Relaxed structures: CuAg3Cd2Ge2S4Se4

In CuAg3Cd2Ge2S4Se4, every Cu atom was replaced by Li or Au. Each began in the structure of CuAg3Cd2Ge2S4Se4, and the atoms and the lattice relaxed within its symmetry.

CuAg3Cd2Ge2S4Se4 (C2), relaxed in PBEsol (Quantum ESPRESSO):
{"group": "C2", "cell": {"a": 8.159, "b": 11.314, "c": 7.999, "beta": 90.39}, "sites": [["Ag", "2a", 0, 0.2601, 0], ["Ag", "2a", 0, 0.7497, 0], ["Ag", "2b", 0, 0.7369, 0.5], ["Cd", "4c", 0.2463, 0.5194, 0.7472], ["Cu", "2b", 0, 0.2515, 0.5], ["Ge", "4c", 0.2438, 0.0165, 0.7459], ["S", "4c", 0.2308, 0.143, 0.5241], ["S", "4c", 0.2476, 0.1324, 0.9751], ["Se", "4c", 0.014, 0.8894, 0.7456], ["Se", "4c", 0.022, 0.3879, 0.2678]]}

LiAg3Cd2Ge2S4Se4 (C2), relaxed in PBEsol (Quantum ESPRESSO):
{"group": "C2", "cell": {"a": 8.151, "b": 11.612, "c": 7.948, "beta": 90.05}, "sites": [["Ag", "2a", 0, 0.2577, 0], ["Ag", "2a", 0, 0.7482, 0], ["Ag", "2b", 0, 0.7439, 0.5], ["Cd", "4c", 0.2476, 0.5183, 0.7472], ["Ge", "4c", 0.2467, 0.0161, 0.7496], ["Li", "2b", 0, 0.2523, 0.5], ["S", "4c", 0.2413, 0.1362, 0.5266], ["S", "4c", 0.2474, 0.1324, 0.9766], ["Se", "4c", 0.0166, 0.8912, 0.7487], ["Se", "4c", 0.0216, 0.3925, 0.2593]]}

LiAg3Cd2Ge2S4Se4 (C2), relaxed in r2SCAN (VASP):
{"group": "C2", "cell": {"a": 8.208, "b": 11.771, "c": 8.015, "beta": 90.16}, "sites": [["Ag", "2a", 0, 0.2582, 0], ["Ag", "2a", 0, 0.7492, 0], ["Ag", "2b", 0, 0.743, 0.5], ["Cd", "4c", 0.2474, 0.5178, 0.7477], ["Ge", "4c", 0.2462, 0.0163, 0.7487], ["Li", "2b", 0, 0.2533, 0.5], ["S", "4c", 0.2395, 0.1343, 0.528], ["S", "4c", 0.2477, 0.1297, 0.9738], ["Se", "4c", 0.0185, 0.8934, 0.7481], ["Se", "4c", 0.0242, 0.3944, 0.26]]}

Ag3AuCd2Ge2S4Se4 (C2), relaxed in PBEsol (Quantum ESPRESSO):
{"group": "C2", "cell": {"a": 8.174, "b": 11.678, "c": 7.99, "beta": 91.69}, "sites": [["Ag", "2a", 0, 0.72, 0], ["Ag", "2b", 0, 0.2272, 0.5], ["Ag", "2b", 0, 0.7566, 0.5], ["Au", "2a", 0, 0.3229, 0], ["Cd", "4c", 0.2432, 0.9817, 0.7514], ["Ge", "4c", 0.2415, 0.9817, 0.2607], ["S", "4c", 0.2276, 0.8624, 0.0309], ["S", "4c", 0.2433, 0.3621, 0.5176], ["Se", "4c", 0.0203, 0.5995, 0.7362], ["Se", "4c", 0.0204, 0.1117, 0.2266]]}

Ag3AuCd2Ge2S4Se4 (C2), relaxed in r2SCAN (VASP):
{"group": "C2", "cell": {"a": 8.204, "b": 11.964, "c": 8.073, "beta": 91.95}, "sites": [["Ag", "2a", 0, 0.7188, 0], ["Ag", "2b", 0, 0.228, 0.5], ["Ag", "2b", 0, 0.753, 0.5], ["Au", "2a", 0, 0.3339, 0], ["Cd", "4c", 0.2454, 0.9808, 0.7506], ["Ge", "4c", 0.2401, 0.9812, 0.2617], ["S", "4c", 0.2274, 0.8649, 0.0348], ["S", "4c", 0.2448, 0.3648, 0.5202], ["Se", "4c", 0.0202, 0.1065, 0.2312], ["Se", "4c", 0.024, 0.5971, 0.7375]]}
